Relaxed structures: Ru3Pt

A uniaxial stress strained Ru3Pt along [010]. Positive strain is tensile. Indices refer to the conventional cell of the ordered crystal (Pmm2). On the hexagonal axes of the simpler crystal in which Ru and Pt aren't told apart, [010] is of the type <0001>. The atoms and the rest of the lattice relaxed, so that the only stress is the imposed one.

Ru3Pt (Pmm2), -0.8% uniaxial strain along [010], relaxed in PBEsol (VASP):
{"group": "Pmm2", "cell": {"a": 2.723, "b": 4.269, "c": 4.705}, "sites": [["Pt", "1d", 0.5, 0.5, 0.8356], ["Ru", "1a", 0, 0, 0.6603], ["Ru", "1b", 0, 0.5, 0.3334], ["Ru", "1c", 0.5, 0, 0.1706]]}

Ru3Pt (Pmm2), -0.8% uniaxial strain along [010], relaxed in r2SCAN (VASP):
{"group": "Pmm2", "cell": {"a": 2.74, "b": 4.286, "c": 4.734}, "sites": [["Pt", "1d", 0.5, 0.5, 0.8359], ["Ru", "1a", 0, 0, 0.6591], ["Ru", "1b", 0, 0.5, 0.3336], ["Ru", "1c", 0.5, 0, 0.1713]]}

Ru3Pt (Pmm2), +0.8% uniaxial strain along [010], relaxed in PBEsol (VASP):
{"group": "Pmm2", "cell": {"a": 2.709, "b": 4.338, "c": 4.688}, "sites": [["Pt", "1d", 0.5, 0.5, 0.8359], ["Ru", "1a", 0, 0, 0.6602], ["Ru", "1b", 0, 0.5, 0.3337], ["Ru", "1c", 0.5, 0, 0.1702]]}

Ru3Pt (Pmm2), +0.8% uniaxial strain along [010], relaxed in r2SCAN (VASP):
{"group": "Pmm2", "cell": {"a": 2.724, "b": 4.355, "c": 4.717}, "sites": [["Pt", "1d", 0.5, 0.5, 0.8363], ["Ru", "1a", 0, 0, 0.6589], ["Ru", "1b", 0, 0.5, 0.334], ["Ru", "1c", 0.5, 0, 0.1709]]}

Ru3Pt (Pmm2), +1.6% uniaxial strain along [010], relaxed in PBEsol (VASP):
{"group": "Pmm2", "cell": {"a": 2.703, "b": 4.372, "c": 4.68}, "sites": [["Pt", "1d", 0.5, 0.5, 0.836], ["Ru", "1a", 0, 0, 0.6602], ["Ru", "1b", 0, 0.5, 0.3339], ["Ru", "1c", 0.5, 0, 0.17]]}

Ru3Pt (Pmm2), +1.6% uniaxial strain along [010], relaxed in r2SCAN (VASP):
{"group": "Pmm2", "cell": {"a": 2.717, "b": 4.389, "c": 4.709}, "sites": [["Pt", "1d", 0.5, 0.5, 0.8364], ["Ru", "1a", 0, 0, 0.6588], ["Ru", "1b", 0, 0.5, 0.3342], ["Ru", "1c", 0.5, 0, 0.1707]]}

Ru3Pt (Pmm2), +1.6% uniaxial strain along [010], other dimensions held, relaxed in PBEsol (VASP):
{"group": "Pmm2", "cell": {"a": 2.716, "b": 4.372, "c": 4.697}, "sites": [["Pt", "1d", 0.5, 0.5, 0.8359], ["Ru", "1a", 0, 0, 0.66], ["Ru", "1b", 0, 0.5, 0.3338], ["Ru", "1c", 0.5, 0, 0.1702]]}

Ru3Pt (Pmm2), +1.6% uniaxial strain along [010], other dimensions held, relaxed in r2SCAN (VASP):
{"group": "Pmm2", "cell": {"a": 2.731, "b": 4.389, "c": 4.726}, "sites": [["Pt", "1d", 0.5, 0.5, 0.8363], ["Ru", "1a", 0, 0, 0.6586], ["Ru", "1b", 0, 0.5, 0.3341], ["Ru", "1c", 0.5, 0, 0.171]]}
